Relaxed structures: GaAl4P4As

In GaAl4P4As, every Ga atom was replaced by B or In. Each began in the structure of GaAl4P4As, and the atoms and the lattice relaxed within its symmetry.

GaAl4P4As (R3m), relaxed in HSE06 (VASP):
{"group": "R3m", "cell": {"a": 3.894, "c": 47.713}, "sites": [["Al", "3a", 0, 0, 0.2], ["Al", "3a", 0, 0, 0.4016], ["Al", "3a", 0, 0, 0.5992], ["Al", "3a", 0, 0, 0.9984], ["As", "3a", 0, 0, 0.3502], ["Ga", "3a", 0, 0, 0.8007], ["P", "3a", 0, 0, 0.1504], ["P", "3a", 0, 0, 0.5496], ["P", "3a", 0, 0, 0.751], ["P", "3a", 0, 0, 0.9488]]}

BAl4P4As (R3m), relaxed in PBEsol (VASP):
{"group": "R3m", "cell": {"a": 3.769, "c": 46.781}, "sites": [["Al", "3a", 0, 0, 0.0005], ["Al", "3a", 0, 0, 0.4023], ["Al", "3a", 0, 0, 0.5945], ["Al", "3a", 0, 0, 0.8041], ["As", "3a", 0, 0, 0.6466], ["B", "3a", 0, 0, 0.2009], ["P", "3a", 0, 0, 0.0508], ["P", "3a", 0, 0, 0.2429], ["P", "3a", 0, 0, 0.4527], ["P", "3a", 0, 0, 0.8548]]}

BAl4P4As (R3m), relaxed in r2SCAN (VASP):
{"group": "R3m", "cell": {"a": 3.779, "c": 46.703}, "sites": [["Al", "3a", 0, 0, 0.0004], ["Al", "3a", 0, 0, 0.4021], ["Al", "3a", 0, 0, 0.5946], ["Al", "3a", 0, 0, 0.8038], ["As", "3a", 0, 0, 0.6468], ["B", "3a", 0, 0, 0.2011], ["P", "3a", 0, 0, 0.0508], ["P", "3a", 0, 0, 0.2433], ["P", "3a", 0, 0, 0.4526], ["P", "3a", 0, 0, 0.8545]]}

InAl4P4As (R3m), relaxed in HSE06 (VASP):
{"group": "R3m", "cell": {"a": 3.955, "c": 48.515}, "sites": [["Al", "3a", 0, 0, 0.0023], ["Al", "3a", 0, 0, 0.4], ["Al", "3a", 0, 0, 0.6008], ["Al", "3a", 0, 0, 0.7976], ["As", "3a", 0, 0, 0.6514], ["In", "3a", 0, 0, 0.1996], ["P", "3a", 0, 0, 0.0511], ["P", "3a", 0, 0, 0.2522], ["P", "3a", 0, 0, 0.4488], ["P", "3a", 0, 0, 0.8461]]}

InAl4P4As (R3m), relaxed in PBEsol (VASP):
{"group": "R3m", "cell": {"a": 3.954, "c": 48.472}, "sites": [["Al", "3a", 0, 0, 0.2024], ["Al", "3a", 0, 0, 0.3994], ["Al", "3a", 0, 0, 0.6], ["Al", "3a", 0, 0, 0.9977], ["As", "3a", 0, 0, 0.3487], ["In", "3a", 0, 0, 0.8004], ["P", "3a", 0, 0, 0.1538], ["P", "3a", 0, 0, 0.5511], ["P", "3a", 0, 0, 0.7479], ["P", "3a", 0, 0, 0.9488]]}

InAl4P4As (R3m), relaxed in r2SCAN (VASP):
{"group": "R3m", "cell": {"a": 3.956, "c": 48.54}, "sites": [["Al", "3a", 0, 0, 0.2024], ["Al", "3a", 0, 0, 0.3992], ["Al", "3a", 0, 0, 0.6], ["Al", "3a", 0, 0, 0.9977], ["As", "3a", 0, 0, 0.3486], ["In", "3a", 0, 0, 0.8003], ["P", "3a", 0, 0, 0.154], ["P", "3a", 0, 0, 0.5512], ["P", "3a", 0, 0, 0.7477], ["P", "3a", 0, 0, 0.9489]]}

InAl4P4As (R3m), held on the lattice of GaAl4P4As, relaxed in HSE06 (VASP):
{"group": "R3m", "cell": {"a": 3.895, "c": 47.715}, "sites": [["Al", "3a", 0, 0, 0.0023], ["Al", "3a", 0, 0, 0.3999], ["Al", "3a", 0, 0, 0.6008], ["Al", "3a", 0, 0, 0.7974], ["As", "3a", 0, 0, 0.6514], ["In", "3a", 0, 0, 0.1998], ["P", "3a", 0, 0, 0.0512], ["P", "3a", 0, 0, 0.2523], ["P", "3a", 0, 0, 0.4488], ["P", "3a", 0, 0, 0.846]]}

InAl4P4As (R3m), held on the lattice of GaAl4P4As, relaxed in PBEsol (VASP):
{"group": "R3m", "cell": {"a": 3.893, "c": 47.701}, "sites": [["Al", "3a", 0, 0, 0.0023], ["Al", "3a", 0, 0, 0.3999], ["Al", "3a", 0, 0, 0.6006], ["Al", "3a", 0, 0, 0.7975], ["As", "3a", 0, 0, 0.6513], ["In", "3a", 0, 0, 0.1998], ["P", "3a", 0, 0, 0.0513], ["P", "3a", 0, 0, 0.2522], ["P", "3a", 0, 0, 0.4489], ["P", "3a", 0, 0, 0.8461]]}

InAl4P4As (R3m), held on the lattice of GaAl4P4As, relaxed in r2SCAN (VASP):
{"group": "R3m", "cell": {"a": 3.895, "c": 47.719}, "sites": [["Al", "3a", 0, 0, 0.2025], ["Al", "3a", 0, 0, 0.3992], ["Al", "3a", 0, 0, 0.6001], ["Al", "3a", 0, 0, 0.9977], ["As", "3a", 0, 0, 0.3486], ["In", "3a", 0, 0, 0.8002], ["P", "3a", 0, 0, 0.154], ["P", "3a", 0, 0, 0.5512], ["P", "3a", 0, 0, 0.7476], ["P", "3a", 0, 0, 0.9488]]}
